Relaxed structures: Zr3C2

Biaxial strain was applied to Zr3C2 in the (11-20) plane. Positive strain is tensile. The atoms and the rest of the lattice relaxed, so that the only stress is the imposed one.

Zr3C2 (P-3m1), relaxed in vdW-DF2 (VASP):
{"group": "P-3m1", "cell": {"a": 3.406, "c": 8.2}, "sites": [["C", "2d", "1/3", "2/3", 0.8249], ["Zr", "1a", 0, 0, 0], ["Zr", "2d", "1/3", "2/3", 0.3205]]}

Zr3C2 (P-3m1), -1.5% biaxial strain in the (11-20) plane, relaxed in r2SCAN (our DFT code):
{"group": "C2/m", "cell": {"a": 5.713, "b": 3.376, "c": 7.979, "beta": 90.0}, "sites": [["C", "4i", 0.1657, 0.5, 0.1751], ["Zr", "2a", 0, 0, 0], ["Zr", "4i", 0.1692, 0.5, 0.679]]}

Zr3C2 (P-3m1), -1.5% biaxial strain in the (11-20) plane, relaxed in PBEsol (our DFT code):
{"group": "C2/m", "cell": {"a": 5.663, "b": 3.347, "c": 7.886, "beta": 90.0}, "sites": [["C", "4i", 0.1656, 0.5, 0.1751], ["Zr", "2a", 0, 0, 0], ["Zr", "4i", 0.1694, 0.5, 0.6777]]}

Zr3C2 (P-3m1), -0.75% biaxial strain in the (11-20) plane, relaxed in r2SCAN (our DFT code):
{"group": "C2/m", "cell": {"a": 5.757, "b": 3.362, "c": 8.04, "beta": 90.0}, "sites": [["C", "4i", 0.1662, 0.5, 0.1746], ["Zr", "2a", 0, 0, 0], ["Zr", "4i", 0.1678, 0.5, 0.6803]]}

Zr3C2 (P-3m1), -0.75% biaxial strain in the (11-20) plane, relaxed in PBEsol (our DFT code):
{"group": "C2/m", "cell": {"a": 5.706, "b": 3.333, "c": 7.946, "beta": 90.0}, "sites": [["C", "4i", 0.1662, 0.5, 0.1746], ["Zr", "2a", 0, 0, 0], ["Zr", "4i", 0.168, 0.5, 0.679]]}

Zr3C2 (P-3m1), -0.75% biaxial strain in the (11-20) plane, relaxed in HSE06 (our DFT code):
{"group": "C2/m", "cell": {"a": 5.734, "b": 3.348, "c": 8.013, "beta": 90.0}, "sites": [["C", "4i", 0.1663, 0.5, 0.1744], ["Zr", "2a", 0, 0, 0], ["Zr", "4i", 0.1677, 0.5, 0.6817]]}

Zr3C2 (P-3m1), +0.75% biaxial strain in the (11-20) plane, relaxed in r2SCAN (our DFT code):
{"group": "C2/m", "cell": {"a": 5.844, "b": 3.337, "c": 8.161, "beta": 90.0}, "sites": [["C", "4i", 0.167, 0.5, 0.1736], ["Zr", "2a", 0, 0, 0], ["Zr", "4i", 0.1657, 0.5, 0.6833]]}

Zr3C2 (P-3m1), +0.75% biaxial strain in the (11-20) plane, relaxed in PBEsol (our DFT code):
{"group": "C2/m", "cell": {"a": 5.792, "b": 3.307, "c": 8.066, "beta": 90.0}, "sites": [["C", "4i", 0.1671, 0.5, 0.1735], ["Zr", "2a", 0, 0, 0], ["Zr", "4i", 0.1656, 0.5, 0.682]]}

Zr3C2 (P-3m1), +0.75% biaxial strain in the (11-20) plane, relaxed in HSE06 (our DFT code):
{"group": "C2/m", "cell": {"a": 5.82, "b": 3.324, "c": 8.134, "beta": 90.0}, "sites": [["C", "4i", 0.1669, 0.5, 0.1734], ["Zr", "2a", 0, 0, 0], ["Zr", "4i", 0.1658, 0.5, 0.6848]]}

Zr3C2 (P-3m1), +1.5% biaxial strain in the (11-20) plane, relaxed in r2SCAN (our DFT code):
{"group": "C2/m", "cell": {"a": 5.887, "b": 3.325, "c": 8.222, "beta": 90.0}, "sites": [["C", "4i", 0.1673, 0.5, 0.1731], ["Zr", "2a", 0, 0, 0], ["Zr", "4i", 0.165, 0.5, 0.685]]}

Zr3C2 (P-3m1), +1.5% biaxial strain in the (11-20) plane, relaxed in PBEsol (our DFT code):
{"group": "C2/m", "cell": {"a": 5.835, "b": 3.295, "c": 8.126, "beta": 90.0}, "sites": [["C", "4i", 0.1673, 0.5, 0.1729], ["Zr", "2a", 0, 0, 0], ["Zr", "4i", 0.1647, 0.5, 0.6836]]}

Zr3C2 (P-3m1), +1.5% biaxial strain in the (11-20) plane, relaxed in LDA (Quantum ESPRESSO):
{"group": "C2/m", "cell": {"a": 5.798, "b": 3.274, "c": 8.066, "beta": 90.0}, "sites": [["C", "4i", 0.1673, 0.5, 0.1732], ["Zr", "2a", 0, 0, 0], ["Zr", "4i", 0.1647, 0.5, 0.6828]]}

Zr3C2 (P-3m1), +1.5% biaxial strain in the (11-20) plane, relaxed in vdW-DF2 (VASP):
{"group": "C2/m", "cell": {"a": 5.987, "b": 3.381, "c": 8.323, "beta": 90.0}, "sites": [["C", "4i", 0.1671, 0.5, 0.1743], ["Zr", "2a", 0, 0, 0], ["Zr", "4i", 0.1654, 0.5, 0.6824]]}

Zr3C2 (P-3m1), +1.5% biaxial strain in the (11-20) plane, relaxed in HSE06 (our DFT code):
{"group": "C2/m", "cell": {"a": 5.863, "b": 3.313, "c": 8.194, "beta": 90.0}, "sites": [["C", "4i", 0.1672, 0.5, 0.1729], ["Zr", "2a", 0, 0, 0], ["Zr", "4i", 0.165, 0.5, 0.6865]]}

Zr3C2 (P-3m1), +1.5% biaxial strain in the (11-20) plane, relaxed in rev-vdW-DF2 (CP2K):
{"group": "C2/m", "cell": {"a": 5.861, "b": 3.31, "c": 8.157, "beta": 90.0}, "sites": [["C", "4i", 0.1672, 0.5, 0.1731], ["Zr", "2a", 0, 0, 0], ["Zr", "4i", 0.1649, 0.5, 0.6827]]}

Zr3C2 (P-3m1), +1.5% biaxial strain in the (11-20) plane, other dimensions held, relaxed in r2SCAN (our DFT code):
{"group": "C2/m", "cell": {"a": 5.887, "b": 3.349, "c": 8.222, "beta": 90.0}, "sites": [["C", "4i", 0.167, 0.5, 0.1731], ["Zr", "2a", 0, 0, 0], ["Zr", "4i", 0.1656, 0.5, 0.6855]]}

Zr3C2 (P-3m1), +1.5% biaxial strain in the (11-20) plane, other dimensions held, relaxed in PBEsol (our DFT code):
{"group": "C2/m", "cell": {"a": 5.835, "b": 3.319, "c": 8.126, "beta": 90.0}, "sites": [["C", "4i", 0.1671, 0.5, 0.1729], ["Zr", "2a", 0, 0, 0], ["Zr", "4i", 0.1654, 0.5, 0.6842]]}

Zr3C2 (P-3m1), +1.5% biaxial strain in the (11-20) plane, other dimensions held, relaxed in HSE06 (our DFT code):
{"group": "C2/m", "cell": {"a": 5.863, "b": 3.335, "c": 8.194, "beta": 90.0}, "sites": [["C", "4i", 0.1669, 0.5, 0.1729], ["Zr", "2a", 0, 0, 0], ["Zr", "4i", 0.1657, 0.5, 0.687]]}
